MnTaS4 (P-6m2)

MnTaS4 was built from FeTaS4 (P-6m2; itself made from MoS2 by substitution) by replacing Fe by Mn.

VASP relaxed the cell in PBE+D3(BJ), with PBE PAW potentials (S, Mn_pv, Ta_pv), a 500 eV cutoff, Gaussian smearing of 0.1 eV. That geometry also served for LAK (VASP).

Computing times, on virtual CPUs of a shared server
Method | k-points | One run
PBE+D3(BJ) (VASP) | 12×12×3 | 5.4 min on 2 CPUs
LAK (VASP) | 12×12×3 | 29 min on 4 CPUs
One run is the wall time to compute the 6-atom cell from scratch, at fixed geometry with those k-points, plus any analysis of its bands, orbitals and charges, which differs between methods.

The density of states is a broadened average over interpolated bands, and can be 20% or more from the value at the Fermi level itself. The formation energy's elemental references include antiferromagnetic fcc Mn and the S8 molecule. The spins were started parallel, and another order may lie lower.

Formation energy (eV/atom): PBE+D3(BJ) gives −0.854
Spin moment per atom (μB): PBE+D3(BJ) gives 0.19, LAK gives 0.58
Volume per atom (Å³): PBE+D3(BJ) gives 17.24
Density of states at E_F (states/eV per atom): PBE+D3(BJ) gives 0.68, LAK gives 0.33

It has no band gap in PBE+D3(BJ), and the states at the Fermi level are mainly Mn d, Ta d and S p.

{"space_group": "P-6m2 (No. 187)", "abc_angstrom": [3.205, 3.205, 11.623], "angles": [90, 90, 120], "sites": [["S", "2i", 0.6667, 0.3333, 0.3827], ["S", "2h", 0.3333, 0.6667, 0.1377], ["Mn", "1d", 0.3333, 0.6667, 0.5], ["Ta", "1e", 0.6667, 0.3333, 0]]}